Relaxed structures: InAlCl6

Sheets with different numbers of (001) layers were taken from layered InAlCl6, stacked as in the bulk. Indices refer to the conventional cell of the ordered crystal (C2). Each sheet stands free in vacuum, and its atoms and in-plane lattice relaxed.

InAlCl6 (C2), relaxed in rVV10 (our DFT code):
{"group": "C2", "cell": {"a": 6.269, "b": 10.849, "c": 6.167, "beta": 109.5}, "sites": [["Al", "2a", 0, 0.6668, 0], ["Cl", "4c", 0.2237, 0.8212, 0.2422], ["Cl", "4c", 0.2284, 0.664, 0.7651], ["Cl", "4c", 0.2358, 0.516, 0.2397], ["In", "2a", 0, 0.9995, 0]]}

InAlCl6 (C2), relaxed in r2SCAN+D3(BJ) (our DFT code):
{"group": "C2", "cell": {"a": 6.202, "b": 10.736, "c": 6.217, "beta": 109.06}, "sites": [["Al", "2a", 0, 0.6669, 0], ["Cl", "4c", 0.22, 0.8219, 0.2355], ["Cl", "4c", 0.2299, 0.6623, 0.7694], ["Cl", "4c", 0.236, 0.5167, 0.2337], ["In", "2a", 0, 0.9997, 0]]}

InAlCl6 (C2), relaxed in r2SCAN+rVV10 (our DFT code):
{"group": "C2", "cell": {"a": 6.193, "b": 10.721, "c": 6.184, "beta": 109.14}, "sites": [["Al", "2a", 0, 0.6669, 0], ["Cl", "4c", 0.2214, 0.822, 0.2371], ["Cl", "4c", 0.2301, 0.6628, 0.7681], ["Cl", "4c", 0.2361, 0.5162, 0.2353], ["In", "2a", 0, 0.9997, 0]]}

A sheet of InAlCl6 (C2), 1 layer, relaxed in HSE06+D3 (VASP):
8
Lattice="6.2328 -0.0022 0 -3.1145 5.3988 0 0 0 15.8157" pbc="T T F"
Cl 0.872 1.928 6.535
Cl -1.885 3.679 6.535
Cl 1.01 5.192 6.535
In 6.23 -0.001 7.908
Al -0.001 3.6 7.908
Cl -0.875 1.929 9.28
Cl 1.883 3.678 9.28
Cl -1.011 5.193 9.28

A sheet of InAlCl6 (C2), 1 layer, relaxed in rVV10 (our DFT code):
8
Lattice="6.2761 -0.0022 0 -3.1361 5.4364 0 0 0 15.8157" pbc="T T F"
Cl 0.907 1.949 6.514
Cl -1.906 3.676 6.514
Cl 0.996 5.249 6.514
In 6.274 -0.001 7.908
Al -0.001 3.625 7.908
Cl -0.91 1.95 9.302
Cl 1.904 3.675 9.302
Cl -0.997 5.25 9.302

A sheet of InAlCl6 (C2), 1 layer, relaxed in r2SCAN+D3(BJ) (our DFT code):
8
Lattice="6.2109 -0.0022 0 -3.1035 5.3799 0 0 0 15.8157" pbc="T T F"
Cl 0.889 1.92 6.533
Cl -1.89 3.65 6.533
Cl 0.998 5.192 6.533
In 6.209 -0.001 7.908
Al -0.001 3.587 7.908
Cl -0.892 1.921 9.283
Cl 1.888 3.649 9.283
Cl -0.999 5.192 9.283

A sheet of InAlCl6 (C2), 1 layer, relaxed in r2SCAN+rVV10 (our DFT code):
8
Lattice="6.1994 -0.0022 0 -3.0978 5.3699 0 0 0 15.8157" pbc="T T F"
Cl 0.893 1.916 6.533
Cl -1.89 3.639 6.533
Cl 0.994 5.187 6.533
In 6.197 -0.001 7.908
Al -0.001 3.581 7.908
Cl -0.896 1.916 9.282
Cl 1.888 3.637 9.282
Cl -0.995 5.188 9.282

A sheet of InAlCl6 (C2), 2 layers, relaxed in HSE06+D3 (VASP):
16
Lattice="6.2286 -0.0018 0 -3.112 5.3955 0 0 0 21.6289" pbc="T T F"
Cl 0.878 1.931 6.388
Cl -1.882 3.684 6.386
Cl 1.013 5.194 6.391
In 0.002 0.005 7.764
Al 0.002 3.602 7.759
Cl -0.882 1.932 9.121
Cl 1.887 3.674 9.132
Cl -1.007 5.193 9.137
Cl 6.081 0.151 12.497
Cl 3.32 1.9 12.492
Cl -0.021 3.422 12.508
Al -1.027 1.823 13.87
In 2.09 3.618 13.865
Cl 4.327 0.149 15.238
Cl 0.859 1.898 15.241
Cl 4.19 3.411 15.243

A sheet of InAlCl6 (C2), 2 layers, relaxed in rVV10 (our DFT code):
16
Lattice="6.2701 -0.0007 0 -3.1318 5.4319 0 0 0 21.6289" pbc="T T F"
Cl 0.914 1.947 6.503
Cl -1.903 3.68 6.497
Cl 0.997 5.248 6.507
In 0.002 0 7.902
Al 0.001 3.622 7.892
Cl -0.93 1.949 9.268
Cl 1.907 3.662 9.291
Cl -0.993 5.247 9.299
Cl 6.158 0.166 12.338
Cl 3.336 1.887 12.329
Cl -0.045 3.48 12.361
Al -1.03 1.838 13.737
In 2.108 3.646 13.727
Cl 4.329 0.162 15.122
Cl 0.877 1.883 15.126
Cl 4.239 3.458 15.132

A sheet of InAlCl6 (C2), 2 layers, relaxed in r2SCAN+D3(BJ) (our DFT code):
16
Lattice="6.2053 -0.0012 0 -3.0999 5.3756 0 0 0 21.6289" pbc="T T F"
Cl 0.894 1.919 6.493
Cl -1.887 3.652 6.489
Cl 0.998 5.19 6.496
In 0.001 0.001 7.871
Al 0 3.585 7.865
Cl -0.905 1.92 9.226
Cl 1.889 3.639 9.241
Cl -0.996 5.188 9.248
Cl 6.082 0.154 12.387
Cl 3.299 1.88 12.381
Cl -0.03 3.435 12.403
Al -1.02 1.82 13.764
In 2.085 3.608 13.758
Cl 4.293 0.152 15.133
Cl 0.87 1.877 15.136
Cl 4.185 3.42 15.14

A sheet of InAlCl6 (C2), 2 layers, relaxed in r2SCAN+rVV10 (our DFT code):
16
Lattice="6.1948 -0.0013 0 -3.0947 5.3665 0 0 0 21.6289" pbc="T T F"
Cl 0.897 1.913 6.509
Cl -1.888 3.64 6.504
Cl 0.994 5.184 6.511
Al -0.001 3.577 7.879
In -3.095 5.366 7.887
Cl -0.911 1.914 9.241
Cl 1.889 3.626 9.258
Cl -0.993 5.183 9.264
Cl 6.079 0.155 12.371
Cl 3.29 1.873 12.365
Cl -0.031 3.437 12.388
Al -1.018 1.818 13.749
In 2.083 3.604 13.742
Cl 4.282 0.152 15.117
Cl 0.873 1.871 15.12
Cl 4.18 3.421 15.125

A sheet of InAlCl6 (C2), 3 layers, relaxed in HSE06+D3 (VASP):
24
Lattice="6.2271 -0.0015 0 -3.111 5.3943 0 0 0 27.4421" pbc="T T F"
Cl 0.877 1.93 6.248
Cl -1.882 3.683 6.246
Cl 1.012 5.194 6.251
In 0.002 0.005 7.625
Al 0.001 3.601 7.618
Cl -0.883 1.932 8.981
Cl 1.886 3.672 8.992
Cl -1.006 5.192 8.997
Cl 3.322 1.907 12.343
Cl 6.085 0.155 12.35
Cl -0.018 3.426 12.364
Al -1.024 1.826 13.721
In 2.095 3.621 13.721
Cl 4.32 0.154 15.078
Cl 0.863 1.896 15.092
Cl 4.193 3.414 15.099
Cl 2.296 0.128 18.445
Cl 5.182 1.65 18.461
Cl 1.946 3.776 18.451
Al 4.178 0.05 19.824
In 1.066 1.846 19.817
Cl 6.063 0.126 21.194
Cl 3.166 1.64 21.197
Cl 0.192 3.773 21.191

A sheet of InAlCl6 (C2), 3 layers, relaxed in rVV10 (our DFT code):
24
Lattice="6.2672 -0.0005 0 -3.1301 5.4295 0 0 0 27.4421" pbc="T T F"
Cl 0.915 1.949 6.466
Cl -1.901 3.679 6.46
Cl 0.998 5.248 6.47
In 0.003 0.003 7.866
Al 0.002 3.623 7.856
Cl -0.927 1.95 9.235
Cl 1.908 3.662 9.257
Cl -0.99 5.247 9.264
Cl 6.159 0.166 12.326
Cl 3.335 1.893 12.313
Cl -0.043 3.478 12.351
Al -1.03 1.838 13.721
In 2.11 3.644 13.721
Cl 4.309 0.163 15.092
Cl 0.879 1.874 15.116
Cl 4.239 3.458 15.129
Cl 2.303 0.101 18.178
Cl 5.192 1.692 18.207
Cl 1.994 3.81 18.186
Al 4.207 0.052 19.586
In 1.076 1.859 19.576
Cl 6.113 0.097 20.976
Cl 3.207 1.672 20.982
Cl 0.165 3.807 20.972

A sheet of InAlCl6 (C2), 3 layers, relaxed in r2SCAN+D3(BJ) (our DFT code):
24
Lattice="6.2033 -0.0009 0 -3.0985 5.374 0 0 0 27.4421" pbc="T T F"
Cl 0.896 1.92 6.459
Cl -1.885 3.652 6.454
Cl 0.999 5.191 6.462
In 0.002 0.003 7.838
Al 0.001 3.586 7.83
Cl -0.904 1.921 9.192
Cl 1.89 3.639 9.208
Cl -0.993 5.189 9.214
Cl 6.084 0.155 12.348
Cl 3.298 1.885 12.337
Cl -0.029 3.435 12.366
Al -1.02 1.82 13.721
In 2.087 3.607 13.721
Cl 4.279 0.153 15.076
Cl 0.871 1.87 15.095
Cl 4.184 3.418 15.105
Cl 2.278 0.113 18.228
Cl 1.962 3.762 18.235
Cl 5.153 1.667 18.25
Al 4.163 0.052 19.612
In 1.064 1.841 19.605
Cl 6.053 0.109 20.984
Cl 3.163 1.653 20.988
Cl 0.172 3.759 20.981

A sheet of InAlCl6 (C2), 3 layers, relaxed in r2SCAN+rVV10 (our DFT code):
24
Lattice="6.1935 -0.0011 0 -3.0939 5.3654 0 0 0 27.4421" pbc="T T F"
Cl 0.897 1.912 6.491
Cl -1.888 3.639 6.486
Cl 0.994 5.184 6.494
Al -0.001 3.576 7.862
In -3.094 5.365 7.87
Cl -0.911 1.914 9.224
Cl 1.889 3.625 9.241
Cl -0.992 5.182 9.247
Cl 6.08 0.154 12.346
Cl 3.289 1.877 12.336
Cl -0.031 3.435 12.366
Al -1.019 1.817 13.721
In 2.084 3.601 13.721
Cl 4.266 0.152 15.076
Cl 0.873 1.862 15.096
Cl 4.18 3.418 15.106
Cl 2.272 0.111 18.195
Cl 5.144 1.674 18.218
Cl 1.966 3.759 18.201
Al 4.159 0.055 19.58
In 1.065 1.841 19.572
Cl 0.169 3.756 20.948
Cl 6.049 0.108 20.951
Cl 3.162 1.659 20.956

A sheet of InAlCl6 (C2), 4 layers, relaxed in HSE06+D3 (VASP):
32
Lattice="6.2288 -0.0012 0 -3.1116 5.3959 0 0 0 33.2554" pbc="T T F"
Cl 0.878 1.933 6.185
Cl -1.88 3.688 6.182
Cl 1.015 5.196 6.188
In 0.004 0.008 7.561
Al 0.003 3.604 7.555
Cl -0.881 1.934 8.916
Cl 1.888 3.677 8.927
Cl -1.005 5.195 8.933
Cl 6.088 0.159 12.247
Cl 3.325 1.911 12.239
Cl -0.017 3.43 12.261
Al -1.023 1.83 13.616
In 2.097 3.625 13.616
Cl 4.321 0.157 14.97
Cl 0.864 1.899 14.984
Cl 4.195 3.417 14.993
Cl 2.298 0.134 18.262
Cl 5.185 1.653 18.286
Cl 1.95 3.778 18.271
Al 4.179 0.051 19.639
In 1.07 1.848 19.639
Cl 6.066 0.121 21.009
Cl 3.168 1.64 21.017
Cl 0.183 3.776 20.994
Cl 0.921 2.003 24.328
Cl -1.839 3.751 24.322
Cl 1.048 5.272 24.339
In 0.042 0.073 25.694
Al 0.043 3.672 25.701
Cl -0.832 2 27.068
Cl 1.927 3.749 27.071
Cl -0.97 5.262 27.073

A sheet of InAlCl6 (C2), 4 layers, relaxed in rVV10 (our DFT code):
32
Lattice="6.2658 -0.0003 0 -3.1293 5.4284 0 0 0 33.2554" pbc="T T F"
Cl 0.916 1.949 6.444
Cl -1.9 3.679 6.438
Cl 0.998 5.248 6.447
In 0.003 0.003 7.844
Al 0.003 3.622 7.834
Cl -0.927 1.95 9.212
Cl 1.909 3.662 9.234
Cl -0.99 5.247 9.242
Cl 6.159 0.167 12.301
Cl 3.335 1.894 12.289
Cl -0.042 3.479 12.326
Al -1.028 1.839 13.697
In 2.111 3.645 13.697
Cl 4.309 0.165 15.067
Cl 0.88 1.875 15.092
Cl 4.239 3.459 15.105
Cl 2.303 0.109 18.151
Cl 5.192 1.694 18.188
Cl 1.998 3.81 18.163
Al 4.206 0.053 19.559
In 1.08 1.86 19.558
Cl 0.148 3.808 20.929
Cl 6.114 0.089 20.954
Cl 3.207 1.674 20.967
Cl 0.964 2.027 24.021
Cl -1.857 3.746 24.014
Cl 1.031 5.338 24.043
In 0.046 0.076 25.412
Al 0.046 3.697 25.422
Cl -0.865 2.023 26.808
Cl 1.952 3.742 26.812
Cl -0.953 5.318 26.818

A sheet of InAlCl6 (C2), 4 layers, relaxed in r2SCAN+D3(BJ) (our DFT code):
32
Lattice="6.2025 -0.0007 0 -3.0981 5.3734 0 0 0 33.2554" pbc="T T F"
Cl 0.896 1.92 6.437
Cl -1.885 3.652 6.433
Cl 1 5.191 6.44
In 0.003 0.003 7.816
Al 0.002 3.586 7.809
Cl -0.904 1.922 9.17
Cl 1.891 3.639 9.186
Cl -0.993 5.189 9.193
Cl 6.084 0.156 12.319
Cl 3.299 1.886 12.309
Cl -0.028 3.436 12.338
Al -1.019 1.821 13.693
In 2.088 3.608 13.693
Cl 4.278 0.154 15.047
Cl 0.872 1.871 15.066
Cl 4.185 3.42 15.077
Cl 2.278 0.119 18.179
Cl 5.153 1.669 18.209
Cl 1.965 3.763 18.189
Al 4.162 0.053 19.563
In 1.067 1.841 19.562
Cl 6.054 0.103 20.936
Cl 3.164 1.653 20.946
Cl 0.159 3.76 20.917
Cl 0.942 1.997 24.069
Cl -1.841 3.721 24.062
Cl 1.034 5.276 24.085
In 0.044 0.076 25.439
Al 0.045 3.66 25.446
Cl -0.848 1.994 26.815
Cl 1.935 3.717 26.818
Cl -0.955 5.262 26.822

A sheet of InAlCl6 (C2), 4 layers, relaxed in r2SCAN+rVV10 (our DFT code):
32
Lattice="6.1927 -0.001 0 -3.0934 5.3648 0 0 0 33.2554" pbc="T T F"
Cl 0.898 1.912 6.479
Cl -1.887 3.638 6.474
Cl 0.994 5.184 6.482
Al 0 3.576 7.85
In 0.001 0 7.858
Cl -0.911 1.914 9.212
Cl 1.889 3.624 9.229
Cl -0.991 5.183 9.235
Cl 6.081 0.154 12.332
Cl 3.289 1.878 12.322
Cl -0.031 3.436 12.352
Al -1.018 1.817 13.707
In 2.085 3.602 13.707
Cl 4.265 0.152 15.061
Cl 0.874 1.862 15.081
Cl 4.18 3.419 15.092
Cl 2.27 0.115 18.163
Cl 5.143 1.673 18.194
Cl 1.969 3.756 18.174
Al 4.156 0.053 19.549
In 1.066 1.839 19.548
Cl 6.048 0.098 20.923
Cl 3.161 1.656 20.933
Cl 0.153 3.754 20.903
Cl 0.949 1.997 24.027
Cl -1.84 3.714 24.02
Cl 1.032 5.277 24.044
In 0.047 0.079 25.397
Al 0.047 3.658 25.406
Cl -0.849 1.994 26.773
Cl 1.937 3.71 26.776
Cl -0.949 5.262 26.781
